Trigonal LiNiInF6 from first principles

The starting structure is that of LiPdGaF6 (P-31c), with Pd replaced by Ni, and Ga replaced by In.

VASP relaxed the atoms and the lattice in PBE+U, with PBE PAW potentials (Li_sv, F, Ni_pv, In_d), a 520 eV cutoff, Gaussian smearing of 0.05 eV, U = 6.2 eV on Ni d and 5×5×3 k-points along the computed cell's own vectors. r2SCAN was run once at that geometry, with no U, from the same starting spins. The spins are collinear and spin–orbit coupling is left out, so no moment has an orbital part. An atom's moment is the part within a sphere round it, so the atoms' moments needn't add up to the cell's. In a test, such moments on V to Ni lay typically 0.2 to 0.4 μB from measured ordered moments. In a test, a search of spin orders like the one below ended with antiparallel spins for three in four known antiferromagnets, and with parallel ones for seven in eight ferromagnets.

Computing times, on virtual CPUs of a shared Intel Xeon server
Method | k-points | Work | Runs | Total CPU time
PBE+U (VASP) | 5×5×3 | 1 cell of 18 atoms, relaxed | 3 | 53 min
r2SCAN (VASP) | 5×5×3 | 1 cell of 18 atoms, fixed geometry | 1 | 64 min
A total includes any relaxation, mostly from another method's geometry, and further runs for band edges, spin states, other properties or references, whose cells and meshes can differ.

The PBE+U formation energy is against the pure elements, each relaxed by the same method but with no U on Ni. It includes the fitted corrections of Wang et al. (2021) that the Materials Project uses: −0.462 eV for each F and −2.541 eV for each Ni. In a test on known compounds, such values lay typically 0.05 eV per atom from measured enthalpies, and over 0.18 in one case of ten. It doesn't show whether the crystal is stable against other compounds.

Property | Method and value
Net spin moment of the 18-atom cell | PBE+U gives 4.00 μB, r2SCAN gives 4.00 μB
Formation energy | PBE+U gives −2.737 eV/atom
Volume | PBE+U gives 11.84 Å³ per atom

In PBE+U the state given has parallel spins, and a gap at the computed k-points. Its spins started with sizes of 3 μB on Ni. The crystal was first relaxed from a start with parallel spins, and one other pattern of signs was then tried at that geometry. The first state is the one given. The other had antiparallel spins that cancel, and lay within 1 meV per atom of Ni of it, above or below. So small a difference leaves the true order open. The relaxation kept the symmetry of the atoms and their starting spins. Any distortions of under 0.02 Å were then averaged out.

The crystal is trigonal (P-31c). Its 18-atom cell in POSCAR format:
LiNiInF6
1.0
5.2155 0 0
-2.6078 4.5168 0
0 0 9.0455
Li F Ni In
2 12 2 2
Direct
0.6667 0.3333 0.25
0.3333 0.6667 0.75
0.9904 0.3219 0.3733
0.0096 0.3315 0.8733
0.6685 0.6781 0.8733
0.3219 0.9904 0.8733
0.6781 0.0096 0.1267
0.6781 0.6685 0.3733
0.3315 0.0096 0.3733
0.3315 0.3219 0.1267
0.3219 0.3315 0.6267
0.9904 0.6685 0.1267
0.0096 0.6781 0.6267
0.6685 0.9904 0.6267
0 0 0
0 0 0.5
0.3333 0.6667 0.25
0.6667 0.3333 0.75

Spin moments in μB, in the same order of atoms:
PBE+U: 0.00 0.00 0.02 0.02 0.02 0.02 0.02 0.02 0.02 0.02 0.02 0.02 0.02 0.02 1.85 1.85 0.01 0.01
r2SCAN: 0.00 0.00 0.03 0.03 0.03 0.03 0.03 0.03 0.03 0.03 0.03 0.03 0.03 0.03 1.78 1.78 0.01 0.01